Relaxed structures: NiSi2

Biaxial strain was applied to NiSi2 in the (110) plane. Positive strain is tensile. The atoms and the rest of the lattice relaxed, so that the only stress is the imposed one.

NiSi2 (Fm-3m), relaxed in vdW-DF3-opt2 (Quantum ESPRESSO):
{"group": "Fm-3m", "cell": {"a": 5.42}, "sites": [["Ni", "4a", 0, 0, 0], ["Si", "8c", 0.25, 0.25, 0.25]]}

NiSi2 (Fm-3m), -0.75% biaxial strain in the (110) plane, relaxed in r2SCAN (our DFT code):
{"group": "Immm", "cell": {"a": 3.778, "b": 3.83, "c": 5.343}, "sites": [["Ni", "2a", 0, 0, 0], ["Si", "4j", 0, 0.5, 0.2485]]}

NiSi2 (Fm-3m), -0.75% biaxial strain in the (110) plane, relaxed in PBEsol (our DFT code):
{"group": "Immm", "cell": {"a": 3.781, "b": 3.838, "c": 5.348}, "sites": [["Ni", "2a", 0, 0, 0], ["Si", "4j", 0, 0.5, 0.2482]]}

NiSi2 (Fm-3m), -0.75% biaxial strain in the (110) plane, relaxed in r2SCAN+rVV10 (our DFT code):
{"group": "Immm", "cell": {"a": 3.772, "b": 3.824, "c": 5.334}, "sites": [["Ni", "2a", 0, 0, 0], ["Si", "4j", 0, 0.5, 0.2485]]}

NiSi2 (Fm-3m), -0.75% biaxial strain in the (110) plane, relaxed in HSE06 (our DFT code):
{"group": "Immm", "cell": {"a": 3.779, "b": 3.839, "c": 5.345}, "sites": [["Ni", "2a", 0, 0, 0], ["Si", "4j", 0, 0.5, 0.2481]]}

NiSi2 (Fm-3m), -0.75% biaxial strain in the (110) plane, relaxed in HISS (our DFT code):
{"group": "Immm", "cell": {"a": 3.753, "b": 3.819, "c": 5.308}, "sites": [["Ni", "2a", 0, 0, 0], ["Si", "4j", 0, 0.5, 0.2476]]}

NiSi2 (Fm-3m), -1.5% biaxial strain in the (110) plane, relaxed in r2SCAN (our DFT code):
{"group": "Immm", "cell": {"a": 3.75, "b": 3.857, "c": 5.303}, "sites": [["Ni", "2a", 0, 0, 0], ["Si", "4j", 0, 0.5, 0.2469]]}

NiSi2 (Fm-3m), -1.5% biaxial strain in the (110) plane, relaxed in PBEsol (our DFT code):
{"group": "Immm", "cell": {"a": 3.753, "b": 3.868, "c": 5.307}, "sites": [["Ni", "2a", 0, 0, 0], ["Si", "4j", 0, 0.5, 0.2464]]}

NiSi2 (Fm-3m), -1.5% biaxial strain in the (110) plane, relaxed in r2SCAN+rVV10 (our DFT code):
{"group": "Immm", "cell": {"a": 3.743, "b": 3.852, "c": 5.294}, "sites": [["Ni", "2a", 0, 0, 0], ["Si", "4j", 0, 0.5, 0.2468]]}

NiSi2 (Fm-3m), -1.5% biaxial strain in the (110) plane, relaxed in HSE06 (our DFT code):
{"group": "Immm", "cell": {"a": 3.751, "b": 3.867, "c": 5.304}, "sites": [["Ni", "2a", 0, 0, 0], ["Si", "4j", 0, 0.5, 0.2462]]}

NiSi2 (Fm-3m), -1.5% biaxial strain in the (110) plane, relaxed in HISS (our DFT code):
{"group": "Immm", "cell": {"a": 3.725, "b": 3.847, "c": 5.268}, "sites": [["Ni", "2a", 0, 0, 0], ["Si", "4j", 0, 0.5, 0.2458]]}

NiSi2 (Fm-3m), -2.25% biaxial strain in the (110) plane, relaxed in r2SCAN (our DFT code):
{"group": "Immm", "cell": {"a": 3.721, "b": 3.889, "c": 5.263}, "sites": [["Ni", "2a", 0, 0, 0], ["Si", "4j", 0, 0.5, 0.245]]}

NiSi2 (Fm-3m), -2.25% biaxial strain in the (110) plane, relaxed in PBEsol (our DFT code):
{"group": "Immm", "cell": {"a": 3.724, "b": 3.903, "c": 5.267}, "sites": [["Ni", "2a", 0, 0, 0], ["Si", "4j", 0, 0.5, 0.2445]]}

NiSi2 (Fm-3m), -2.25% biaxial strain in the (110) plane, relaxed in optB86b-vdW (VASP):
{"group": "Immm", "cell": {"a": 3.753, "b": 3.934, "c": 5.307}, "sites": [["Ni", "2a", 0, 0, 0], ["Si", "4j", 0, 0.5, 0.2442]]}

NiSi2 (Fm-3m), -2.25% biaxial strain in the (110) plane, relaxed in vdW-DF3-opt2 (Quantum ESPRESSO):
{"group": "Immm", "cell": {"a": 3.746, "b": 3.926, "c": 5.298}, "sites": [["Ni", "2a", 0, 0, 0], ["Si", "4j", 0, 0.5, 0.2445]]}

NiSi2 (Fm-3m), -2.25% biaxial strain in the (110) plane, relaxed in r2SCAN+rVV10 (our DFT code):
{"group": "Immm", "cell": {"a": 3.715, "b": 3.884, "c": 5.254}, "sites": [["Ni", "2a", 0, 0, 0], ["Si", "4j", 0, 0.5, 0.2449]]}

NiSi2 (Fm-3m), -2.25% biaxial strain in the (110) plane, relaxed in HSE06 (our DFT code):
{"group": "Immm", "cell": {"a": 3.722, "b": 3.898, "c": 5.264}, "sites": [["Ni", "2a", 0, 0, 0], ["Si", "4j", 0, 0.5, 0.2443]]}

NiSi2 (Fm-3m), -2.25% biaxial strain in the (110) plane, relaxed in HISS (our DFT code):
{"group": "Immm", "cell": {"a": 3.696, "b": 3.879, "c": 5.228}, "sites": [["Ni", "2a", 0, 0, 0], ["Si", "4j", 0, 0.5, 0.244]]}

NiSi2 (Fm-3m), -2.25% biaxial strain in the (110) plane, other dimensions held, relaxed in r2SCAN (our DFT code):
{"group": "Immm", "cell": {"a": 3.721, "b": 3.807, "c": 5.263}, "sites": [["Ni", "2a", 0, 0, 0], ["Si", "4j", 0, 0.5, 0.2473]]}

NiSi2 (Fm-3m), -2.25% biaxial strain in the (110) plane, other dimensions held, relaxed in PBEsol (our DFT code):
{"group": "Immm", "cell": {"a": 3.724, "b": 3.81, "c": 5.267}, "sites": [["Ni", "2a", 0, 0, 0], ["Si", "4j", 0, 0.5, 0.2473]]}

NiSi2 (Fm-3m), -2.25% biaxial strain in the (110) plane, other dimensions held, relaxed in r2SCAN+rVV10 (our DFT code):
{"group": "Immm", "cell": {"a": 3.715, "b": 3.8, "c": 5.254}, "sites": [["Ni", "2a", 0, 0, 0], ["Si", "4j", 0, 0.5, 0.2473]]}

NiSi2 (Fm-3m), -2.25% biaxial strain in the (110) plane, other dimensions held, relaxed in HSE06 (our DFT code):
{"group": "Immm", "cell": {"a": 3.722, "b": 3.808, "c": 5.264}, "sites": [["Ni", "2a", 0, 0, 0], ["Si", "4j", 0, 0.5, 0.2469]]}

NiSi2 (Fm-3m), -2.25% biaxial strain in the (110) plane, other dimensions held, relaxed in HISS (our DFT code):
{"group": "Immm", "cell": {"a": 3.696, "b": 3.782, "c": 5.228}, "sites": [["Ni", "2a", 0, 0, 0], ["Si", "4j", 0, 0.5, 0.247]]}
